Relaxed structures: Pb3SnSe4

Films of Pb3SnSe4 with (010) faces were cut to different thicknesses. Each has the bulk's composition, and bare surfaces. Indices refer to the conventional cell of the ordered crystal (C2/m). On the cubic axes of the simpler crystal in which Sn and Pb aren't told apart, (010) is of the type {110}. The in-plane lattice was held at the bulk's, and all atoms relaxed.

Pb3SnSe4 (C2/m), relaxed in r2SCAN+rVV10:
{"group": "C2/m", "cell": {"a": 14.315, "b": 4.314, "c": 7.477, "beta": 100.05}, "sites": [["Pb", "2b", 0, 0.5, 0], ["Pb", "4i", 0.248, 0, 0.2501], ["Se", "4i", 0.1218, 0.5, 0.3794], ["Se", "4i", 0.1242, 0, 0.8692], ["Sn", "2c", 0, 0, 0.5]]}

The (010) surface of Pb3SnSe4 (C2/m), 4.3 Å film, relaxed in r2SCAN:
16
Lattice="7.5223 -0.0008 0 -2.5102 14.1781 0 0 0 15.1428" pbc="T T F"
Pb 0 0 6.496
Pb 5.015 3.615 6.537
Pb -0.002 10.562 6.537
Sn 2.506 7.089 6.601
Se 2.557 1.711 6.782
Se 0.027 5.318 6.845
Se 4.985 8.859 6.845
Se 2.455 12.467 6.782
Se 6.24 1.77 8.298
Se -1.228 12.407 8.298
Se 3.71 5.377 8.361
Se 1.302 8.8 8.361
Sn 3.761 0 8.541
Pb 1.253 3.473 8.606
Pb -1.255 7.089 8.647
Pb 3.759 10.704 8.606

The (010) surface of Pb3SnSe4 (C2/m), 4.3 Å film, relaxed in PBEsol:
16
Lattice="7.4246 -0.0015 0 -2.479 13.9959 0 0 0 15.1428" pbc="T T F"
Pb 0 0 6.528
Pb 4.943 3.571 6.582
Sn 2.473 6.997 6.65
Pb 0.002 10.424 6.582
Se 2.524 1.694 6.717
Se 2.422 12.3 6.717
Se 0.03 5.256 6.798
Se 4.915 8.738 6.798
Se 6.155 1.74 8.345
Se -1.209 12.254 8.345
Se 3.661 5.302 8.425
Se 1.284 8.692 8.425
Sn 3.712 -0.001 8.493
Pb 1.242 3.426 8.561
Pb -1.239 6.998 8.614
Pb 3.704 10.569 8.561

The (010) surface of Pb3SnSe4 (C2/m), 6.4 Å film, relaxed in r2SCAN:
24
Lattice="7.5223 -0.0008 0 -2.5102 14.1781 0 0 0 17.2856" pbc="T T F"
Se 0.089 5.328 6.532
Se 4.923 8.849 6.532
Pb 0 0 6.636
Pb 5.325 3.759 6.551
Sn 2.506 7.089 6.642
Pb -0.313 10.419 6.551
Se 2.617 1.505 6.731
Se 2.395 12.672 6.731
Sn 3.761 0 8.643
Se 6.185 1.809 8.643
Pb 1.385 3.402 8.643
Se 3.724 5.399 8.643
Pb -1.255 7.089 8.643
Se 1.288 8.779 8.643
Pb 3.627 10.776 8.643
Se -1.173 12.368 8.643
Pb 0 0 10.65
Se 2.617 1.505 10.554
Sn 2.506 7.089 10.643
Se 2.395 12.672 10.554
Pb 5.325 3.759 10.734
Pb -0.313 10.419 10.734
Se 0.089 5.328 10.753
Se 4.923 8.849 10.753

The (010) surface of Pb3SnSe4 (C2/m), 6.4 Å film, relaxed in PBEsol:
24
Lattice="7.4246 -0.0015 0 -2.479 13.9959 0 0 0 17.2856" pbc="T T F"
Pb 5.14 3.674 6.593
Se 0.084 5.257 6.553
Se 4.862 8.738 6.553
Pb -0.194 10.32 6.593
Pb 0 0 6.657
Se 2.599 1.535 6.727
Sn 2.473 6.997 6.65
Se 2.346 12.459 6.727
Sn 3.712 -0.001 8.643
Se 6.088 1.761 8.643
Pb 1.292 3.405 8.643
Se 3.672 5.297 8.643
Pb -1.239 6.998 8.643
Se 1.274 8.698 8.643
Pb 3.654 10.59 8.643
Se -1.143 12.234 8.643
Pb 0 0 10.629
Se 2.599 1.535 10.559
Sn 2.473 6.997 10.635
Se 2.346 12.459 10.559
Pb 5.14 3.674 10.693
Se 0.084 5.257 10.732
Se 4.862 8.738 10.732
Pb -0.194 10.32 10.693

The (010) surface of Pb3SnSe4 (C2/m), 8.6 Å film, relaxed in r2SCAN:
32
Lattice="7.5223 -0.0008 0 -2.5102 14.1781 0 0 0 19.4283" pbc="T T F"
Pb 0 0 6.443
Pb 5.05 3.595 6.416
Pb -0.038 10.583 6.416
Sn 2.506 7.089 6.494
Se 2.555 1.71 6.561
Se 0.038 5.321 6.591
Se 4.974 8.856 6.591
Se 2.457 12.467 6.561
Se 3.74 5.348 8.249
Se 1.272 8.829 8.249
Sn 3.761 0 8.331
Se 6.243 1.779 8.273
Se -1.231 12.398 8.273
Pb 1.271 3.512 8.425
Pb -1.255 7.089 8.447
Pb 3.741 10.665 8.425
Pb 0 0 10.982
Pb 4.996 3.576 11.004
Pb 0.016 10.602 11.004
Sn 2.506 7.089 11.098
Se 2.527 1.74 11.179
Se 0.024 5.309 11.155
Se 4.988 8.868 11.155
Se 2.485 12.437 11.179
Se 6.229 1.767 12.837
Se -1.217 12.41 12.837
Sn 3.761 0 12.934
Se 3.712 5.378 12.867
Se 1.3 8.8 12.867
Pb 1.217 3.493 13.013
Pb -1.255 7.089 12.986
Pb 3.795 10.684 13.013

The (010) surface of Pb3SnSe4 (C2/m), 8.6 Å film, relaxed in PBEsol:
32
Lattice="7.4246 -0.0015 0 -2.479 13.9959 0 0 0 19.4283" pbc="T T F"
Pb 0 0 6.573
Se 2.52 1.691 6.578
Pb 4.96 3.555 6.567
Se 0.035 5.263 6.575
Se 4.91 8.731 6.575
Pb -0.014 10.439 6.567
Se 2.426 12.303 6.578
Sn 2.473 6.997 6.652
Sn 3.712 -0.001 8.388
Se 6.148 1.75 8.422
Pb 1.237 3.469 8.442
Se 3.68 5.282 8.448
Se 1.266 8.713 8.448
Pb 3.709 10.525 8.442
Se -1.202 12.244 8.422
Pb -1.239 6.998 8.457
Pb 0 0 10.972
Se 2.505 1.715 10.98
Pb 4.949 3.527 10.987
Se 0.037 5.246 11.006
Sn 2.473 6.997 11.04
Se 4.908 8.748 11.006
Pb -0.003 10.467 10.987
Se 2.441 12.28 10.98
Sn 3.712 -0.001 12.776
Se 6.15 1.733 12.854
Pb 1.225 3.441 12.862
Se 3.665 5.306 12.851
Pb -1.239 6.998 12.855
Se 1.28 8.689 12.851
Pb 3.72 10.553 12.862
Se -1.204 12.261 12.854

The (010) surface of Pb3SnSe4 (C2/m), 10.7 Å film, relaxed in r2SCAN:
40
Lattice="7.5223 -0.0008 0 -2.5102 14.1781 0 0 0 21.5711" pbc="T T F"
Se 2.521 1.674 6.522
Se 0.028 5.327 6.516
Se 4.984 8.85 6.516
Se 2.491 12.504 6.522
Pb 0 0 6.553
Pb 5.182 3.711 6.563
Sn 2.506 7.089 6.649
Pb -0.17 10.466 6.563
Sn 3.761 0 8.334
Se 6.242 1.789 8.513
Pb 1.294 3.478 8.506
Se 3.724 5.382 8.512
Se 1.288 8.795 8.512
Pb 3.718 10.699 8.506
Se -1.23 12.388 8.513
Pb -1.255 7.089 8.599
Pb 0 0 10.786
Se 2.523 1.777 10.786
Pb 4.932 3.435 10.786
Se 0.077 5.357 10.786
Sn 2.506 7.089 10.786
Se 4.935 8.82 10.786
Pb 0.081 10.743 10.786
Se 2.489 12.401 10.786
Pb -1.255 7.089 12.972
Se 6.242 1.789 13.058
Pb 1.294 3.478 13.065
Se 3.724 5.382 13.06
Se 1.288 8.795 13.06
Pb 3.718 10.699 13.065
Se -1.23 12.388 13.058
Sn 3.761 0 13.237
Sn 2.506 7.089 14.922
Pb 0 0 15.019
Se 2.521 1.674 15.05
Pb 5.182 3.711 15.008
Pb -0.17 10.466 15.008
Se 2.491 12.504 15.05
Se 0.028 5.327 15.055
Se 4.984 8.85 15.055

The (010) surface of Pb3SnSe4 (C2/m), 10.7 Å film, relaxed in PBEsol:
40
Lattice="7.4246 -0.0015 0 -2.479 13.9959 0 0 0 21.5711" pbc="T T F"
Pb 0 0 6.617
Se 2.533 1.67 6.626
Pb 4.976 3.564 6.618
Se 0.047 5.245 6.56
Se 4.899 8.749 6.56
Pb -0.03 10.43 6.618
Se 2.412 12.324 6.626
Sn 2.473 6.997 6.675
Sn 3.712 -0.001 8.524
Pb -1.239 6.998 8.538
Se 6.142 1.742 8.557
Pb 1.234 3.466 8.56
Se 3.667 5.294 8.576
Se 1.279 8.701 8.576
Pb 3.712 10.528 8.56
Se -1.196 12.252 8.557
Pb 0 0 10.786
Se 2.52 1.71 10.786
Pb 4.942 3.505 10.786
Se 0.049 5.282 10.786
Sn 2.473 6.997 10.786
Se 4.897 8.712 10.786
Pb 0.004 10.489 10.786
Se 2.426 12.285 10.786
Sn 3.712 -0.001 13.047
Se 6.142 1.742 13.015
Pb 1.234 3.466 13.011
Se 3.667 5.294 12.995
Pb -1.239 6.998 13.033
Se 1.279 8.701 12.995
Pb 3.712 10.528 13.011
Se -1.196 12.252 13.015
Se 2.533 1.67 14.945
Sn 2.473 6.997 14.897
Se 2.412 12.324 14.945
Pb 0 0 14.954
Pb 4.976 3.564 14.953
Se 0.047 5.245 15.012
Se 4.899 8.749 15.012
Pb -0.03 10.43 14.953

The (010) surface of Pb3SnSe4 (C2/m), 10.7 Å film, relaxed in r2SCAN+rVV10:
40
Lattice="7.4772 -0.0007 0 -2.495 14.0928 0 0 0 21.5711" pbc="T T F"
Se 0.034 5.279 6.537
Se 4.948 8.813 6.537
Pb 0 0 6.571
Se 2.535 1.668 6.597
Pb 5.082 3.64 6.571
Sn 2.491 7.046 6.638
Pb -0.099 10.452 6.571
Se 2.447 12.424 6.597
Sn 3.739 0 8.448
Se 6.19 1.767 8.528
Pb 1.263 3.474 8.541
Se 3.693 5.344 8.529
Se 1.289 8.748 8.529
Pb 3.719 10.618 8.541
Se -1.207 12.326 8.528
Pb -1.247 7.046 8.557
Pb 0 0 10.786
Se 2.526 1.743 10.786
Pb 4.958 3.489 10.786
Se 0.053 5.32 10.786
Sn 2.491 7.046 10.786
Se 4.93 8.772 10.786
Pb 0.024 10.604 10.786
Se 2.456 12.349 10.786
Se 6.19 1.767 13.043
Pb 1.263 3.474 13.03
Se 3.693 5.344 13.042
Pb -1.247 7.046 13.014
Se 1.289 8.748 13.042
Pb 3.719 10.618 13.03
Se -1.207 12.326 13.043
Sn 3.739 0 13.123
Sn 2.491 7.046 14.934
Pb 0 0 15
Se 2.535 1.668 14.974
Pb 5.082 3.64 15
Se 0.034 5.279 15.034
Se 4.948 8.813 15.034
Pb -0.099 10.452 15
Se 2.447 12.424 14.974
